Relaxed structures: La4SbTe7

One point defect at a time was put into La4SbTe7: Te vacancy (site 3 of 5); Te vacancy (site 5 of 5); La vacancy (next to 9 Te). The perfect cell has 24 atoms. Its lattice was held, and the atoms relaxed.

La4SbTe7 (P-4m2), relaxed in r2SCAN+rVV10:
{"group": "P-4m2", "cell": {"a": 4.504, "c": 18.703}, "sites": [["La", "2g", 0, 0.5, 0.1385], ["La", "2g", 0, 0.5, 0.6365], ["Sb", "1a", 0, 0, 0], ["Te", "1b", 0.5, 0.5, 0], ["Te", "1c", 0.5, 0.5, 0.5], ["Te", "1d", 0, 0, 0.5], ["Te", "2g", 0, 0.5, 0.3177], ["Te", "2g", 0, 0.5, 0.814]]}

A neutral Te vacancy (site 3 of 5) in La4SbTe7 (P-4m2), 24-atom cell, relaxed in r2SCAN:
{"group": "I-42m", "cell": {"a": 6.402, "c": 37.663}, "sites": [["La", "8i", 0.2458, 0.2458, 0.432], ["La", "8i", 0.2491, 0.2491, 0.1807], ["Sb", "4e", 0, 0, 0.25], ["Te", "2b", 0, 0, 0.5], ["Te", "4c", 0, 0.5, 0], ["Te", "4d", 0, 0.5, 0.25], ["Te", "8i", 0.2448, 0.2448, 0.0902], ["Te", "8i", 0.248, 0.248, 0.3435]]}

A neutral Te vacancy (site 3 of 5) in La4SbTe7 (P-4m2), 24-atom cell, relaxed in PBEsol:
{"group": "I-42m", "cell": {"a": 6.298, "c": 36.907}, "sites": [["La", "8i", 0.2468, 0.2468, 0.4323], ["La", "8i", 0.2491, 0.2491, 0.1804], ["Sb", "4e", 0, 0, 0.25], ["Te", "2b", 0, 0, 0.5], ["Te", "4c", 0, 0.5, 0], ["Te", "4d", 0, 0.5, 0.25], ["Te", "8i", 0.2455, 0.2455, 0.09], ["Te", "8i", 0.2484, 0.2484, 0.3432]]}

A neutral Te vacancy (site 5 of 5) in La4SbTe7 (P-4m2), 24-atom cell, relaxed in r2SCAN:
23
Lattice="4.5268 4.5268 0 -4.5268 4.5268 0 0 -4.5268 18.8317" pbc="T T T"
La 0 2.263 2.552
La 0 6.79 2.561
Te -2.263 4.527 3.457
Te 2.263 4.527 3.457
Te 0 2.263 5.971
Te 0 6.79 5.971
La -2.263 4.527 6.857
La 2.263 4.527 6.857
Te 0 0.005 9.438
Te -2.258 2.263 9.437
Te 2.258 2.263 9.437
Te 0 4.522 9.438
La 0 -2.263 11.837
La 0 2.263 11.986
Te -2.263 0 12.983
Te 2.263 0 12.983
Te 0 2.263 15.358
La -2.263 0 16.325
La 2.263 0 16.325
Sb 0 -4.483 18.76
Sb 0 -0.044 18.76
Te -2.248 2.263 18.775
Te 2.248 2.263 18.775

A neutral Te vacancy (site 5 of 5) in La4SbTe7 (P-4m2), 24-atom cell, relaxed in PBEsol:
23
Lattice="4.4535 4.4535 0 -4.4535 4.4535 0 0 -4.4535 18.4534" pbc="T T T"
La 0 2.227 2.514
La 0 6.68 2.519
Te -2.227 4.453 3.382
Te 2.227 4.453 3.382
Te 0 2.227 5.865
Te 0 6.68 5.864
La -2.227 4.453 6.721
La 2.227 4.453 6.721
Te 0 0.003 9.246
Te -2.224 2.227 9.246
Te 2.224 2.227 9.246
Te 0 4.451 9.246
La 0 -2.227 11.647
La 0 2.227 11.74
Te -2.227 0 12.692
Te 2.227 0 12.692
Te 0 2.227 15.057
La -2.227 0 15.965
La 2.227 0 15.965
Sb 0 -4.42 18.396
Sb 0 -0.033 18.396
Te -2.216 2.227 18.407
Te 2.216 2.227 18.407

A neutral La vacancy (next to 9 Te) in La4SbTe7 (P-4m2), 24-atom cell, relaxed in r2SCAN:
23
Lattice="4.5268 4.5268 0 -4.5268 4.5268 0 0 -4.5268 18.8317" pbc="T T T"
Te -2.225 6.79 -0.001
Te 2.225 6.79 -0.001
La 0 2.263 2.628
La 0 6.79 2.65
Te -2.263 4.527 3.475
Te 2.263 4.527 3.475
Te 0 2.263 5.934
Te 0 6.79 5.959
La -2.263 4.527 6.841
La 2.263 4.527 6.841
Te 0 -0.003 9.407
Te -2.266 2.263 9.408
Te 2.266 2.263 9.408
Te 0 4.53 9.407
La 0 2.263 12.123
Te -2.263 0 12.903
Te 2.263 0 12.903
Te 0 -2.263 15.409
Te 0 2.263 15.406
La -2.263 0 16.105
La 2.263 0 16.105
Sb 0 -4.515 18.806
Sb 0 -0.012 18.806

A neutral La vacancy (next to 9 Te) in La4SbTe7 (P-4m2), 24-atom cell, relaxed in PBEsol:
23
Lattice="4.4535 4.4535 0 -4.4535 4.4535 0 0 -4.4535 18.4534" pbc="T T T"
La 0 2.227 2.558
La 0 6.68 2.57
Te -2.227 4.453 3.391
Te 2.227 4.453 3.391
Te 0 2.227 5.836
Te 0 6.68 5.854
La -2.227 4.453 6.72
La 2.227 4.453 6.72
Te 0 -0.005 9.241
Te -2.231 2.227 9.243
Te 2.231 2.227 9.243
Te 0 4.458 9.241
La 0 2.227 11.856
Te -2.227 0 12.622
Te 2.227 0 12.622
Te 0 -2.227 15.069
Te 0 2.227 15.108
La -2.227 0 15.804
La 2.227 0 15.804
Sb 0 -4.44 18.417
Sb 0 -0.013 18.417
Te -2.206 2.227 18.437
Te 2.206 2.227 18.437

A neutral La vacancy (next to 9 Te) in La4SbTe7 (P-4m2), 24-atom cell, relaxed in r2SCAN+rVV10:
23
Lattice="4.5041 4.5041 0 -4.5041 4.5041 0 0 -4.5041 18.7029" pbc="T T T"
La 0 2.252 2.605
La 0 6.756 2.625
Te -2.252 4.504 3.451
Te 2.252 4.504 3.451
Te 0 2.252 5.902
Te 0 6.756 5.924
La -2.252 4.504 6.802
La 2.252 4.504 6.802
Te 0 -0.006 9.358
Te -2.258 2.252 9.359
Te 2.258 2.252 9.359
Te 0 4.51 9.358
La 0 2.252 12.032
Te -2.252 0 12.8
Te 2.252 0 12.8
Te 0 -2.252 15.275
Te 0 2.252 15.301
La -2.252 0 15.998
La 2.252 0 15.998
Sb 0 -4.493 18.674
Sb 0 -0.011 18.674
Te -2.218 2.252 18.696
Te 2.218 2.252 18.696
